Relaxed structures: Sc2W2C3

In Sc2W2C3, one W atom in 10 was replaced by Mo or Ta. All runs used one cell of 35 atoms, in which the atoms and the lattice relaxed.

Sc2W2C3 (P-1), relaxed in r2SCAN:
{"group": "P-1", "cell": {"a": 3.183, "b": 5.454, "c": 5.709, "alpha": 107.3, "beta": 106.16, "gamma": 90.0}, "sites": [["C", "1a", 0, 0, 0], ["C", "2i", 0.2473, 0.7444, 0.4947], ["Sc", "2i", 0.3838, 0.1586, 0.7679], ["W", "2i", 0.1485, 0.3351, 0.2961]]}

Sc2W2C3 (P-1), relaxed in PBEsol:
{"group": "P-1", "cell": {"a": 3.155, "b": 5.404, "c": 5.644, "alpha": 73.5, "beta": 73.8, "gamma": 90.0}, "sites": [["C", "1a", 0, 0, 0], ["C", "2i", 0.2479, 0.7454, 0.5043], ["Sc", "2i", 0.3832, 0.1557, 0.2334], ["W", "2i", 0.1465, 0.3381, 0.7077]]}

Mo substituting for W in Sc2W2C3 (P-1), 1 in 10, relaxed in r2SCAN:
35
Lattice="5.4837 4.7789 -0.0142 3.8076 -4.7758 5.1768 1.6713 -6.3694 -5.1918" pbc="T T T"
Sc 5.619 -3.179 -4.384
C 4.019 -4.757 -3.868
Mo 2.731 -6.368 -3.457
W 2.738 -3.179 -3.46
W 4.411 -7.956 -1.755
W 4.412 -4.785 -1.755
W 4.418 -1.59 -1.747
C 8.621 -4.773 -1.353
C 3.145 -6.371 -1.326
C 3.141 -3.186 -1.339
C 3.14 0.002 -1.332
Sc 7.016 -6.366 -0.844
Sc 7.018 -3.182 -0.837
Sc 1.537 -1.591 -0.82
Sc 7.018 0 -0.839
C 5.482 -7.961 -0.017
C 5.482 -4.776 -0.016
C 5.48 -1.59 -0.012
C 5.483 1.594 -0.014
Sc 3.944 -6.37 0.818
Sc 9.424 -4.774 0.795
Sc 3.946 -3.188 0.808
Sc 3.934 0.001 0.818
C 7.824 -6.365 1.305
C 7.824 -3.184 1.307
C 2.345 -1.609 1.323
C 7.825 0.001 1.303
W 6.542 -4.773 1.719
W 6.544 -1.59 1.722
W 6.549 1.592 1.718
W 8.227 -3.184 3.427
W 8.232 0.001 3.429
C 6.949 -1.589 3.841
Sc 5.346 -3.183 4.358
C 3.807 -4.775 5.167

Mo substituting for W in Sc2W2C3 (P-1), 1 in 10, relaxed in PBEsol:
35
Lattice="5.4196 4.7357 0.023 3.7983 -4.7326 5.1783 1.6172 -6.3125 -5.1572" pbc="T T T"
Sc 5.522 -3.152 -4.34
C 3.94 -4.719 -3.83
Mo 2.653 -6.311 -3.408
W 2.657 -3.152 -3.41
W 4.374 -7.885 -1.732
W 4.374 -4.741 -1.732
W 4.379 -1.576 -1.725
C 3.101 -6.313 -1.297
C 8.516 -4.73 -1.283
C 3.098 -3.158 -1.306
C 3.097 0.002 -1.3
Sc 6.932 -6.309 -0.778
Sc 6.933 -3.154 -0.773
Sc 1.515 -1.577 -0.793
Sc 6.933 0 -0.774
C 5.418 -7.889 0.019
C 5.418 -4.733 0.02
C 5.416 -1.576 0.024
C 5.419 1.579 0.023
Sc 3.902 -6.312 0.824
Sc 9.319 -4.732 0.84
Sc 3.903 -3.158 0.817
Sc 3.894 0.001 0.825
C 7.738 -6.308 1.346
C 7.738 -3.156 1.347
C 2.322 -1.59 1.327
C 7.739 0.001 1.345
W 6.452 -4.731 1.77
W 6.455 -1.576 1.773
W 6.459 1.577 1.77
W 8.179 -3.155 3.451
W 8.185 0.001 3.453
C 6.898 -1.575 3.876
Sc 5.315 -3.154 4.387
C 3.799 -4.732 5.172

Ta substituting for W in Sc2W2C3 (P-1), 1 in 10, relaxed in r2SCAN:
35
Lattice="5.4764 4.7823 0.0042 3.8225 -4.782 5.2051 1.6532 -6.3758 -5.2003" pbc="T T T"
Sc 5.593 -3.183 -4.396
C 3.993 -4.769 -3.858
Ta 2.664 -6.373 -3.431
W 2.723 -3.185 -3.447
W 4.425 -7.976 -1.738
W 4.434 -4.779 -1.734
W 4.432 -1.593 -1.748
C 3.161 -6.373 -1.299
C 8.606 -4.784 -1.332
C 3.145 -3.184 -1.328
C 3.141 -0.002 -1.327
Sc 7.011 -6.378 -0.811
Sc 7.017 -3.191 -0.802
Sc 1.536 -1.594 -0.824
Sc 7.019 0.006 -0.805
C 5.476 -7.97 0.014
C 5.479 -4.786 0.013
C 5.477 -1.593 0.006
C 5.474 1.597 0.005
Sc 3.948 -6.375 0.835
Sc 9.411 -4.78 0.81
Sc 3.946 -3.193 0.821
Sc 3.937 -0.001 0.821
C 7.814 -6.374 1.334
C 7.816 -3.186 1.339
C 2.339 -1.606 1.342
C 7.808 0 1.331
W 6.53 -1.601 1.75
W 6.534 1.597 1.748
W 6.543 -4.78 1.761
W 8.223 -0.002 3.441
W 8.241 -3.188 3.459
C 6.954 -1.598 3.87
Sc 5.354 -3.188 4.38
C 9.282 0.001 5.162

Ta substituting for W in Sc2W2C3 (P-1), 1 in 10, relaxed in PBEsol:
35
Lattice="5.414 4.7429 0.0368 3.8099 -4.7427 5.204 1.6036 -6.3235 -5.1669" pbc="T T T"
Sc 5.502 -3.157 -4.357
C 3.924 -4.73 -3.823
Ta 2.592 -6.321 -3.383
W 2.651 -3.157 -3.403
W 4.383 -7.91 -1.719
W 4.392 -4.739 -1.716
W 4.389 -1.579 -1.727
C 3.119 -6.322 -1.268
C 8.502 -4.745 -1.27
C 3.102 -3.159 -1.298
C 3.098 -0.001 -1.296
Sc 6.928 -6.326 -0.753
Sc 1.515 -1.581 -0.796
Sc 6.933 -3.165 -0.743
Sc 6.935 0.005 -0.746
C 5.414 -7.904 0.045
C 5.416 -4.747 0.045
C 5.415 -1.579 0.038
C 5.411 1.583 0.038
Sc 3.908 -6.323 0.842
Sc 9.308 -4.741 0.849
Sc 3.904 -3.166 0.827
Sc 3.895 -0.001 0.828
C 2.319 -1.593 1.343
C 7.733 -6.321 1.369
C 7.734 -3.161 1.373
C 7.726 -0.002 1.365
W 6.458 -4.741 1.804
W 6.446 -1.587 1.796
W 6.45 1.582 1.793
W 8.189 -3.162 3.479
W 8.173 -0.003 3.462
C 6.899 -1.584 3.899
Sc 5.321 -3.162 4.407
C 9.208 0.001 5.195
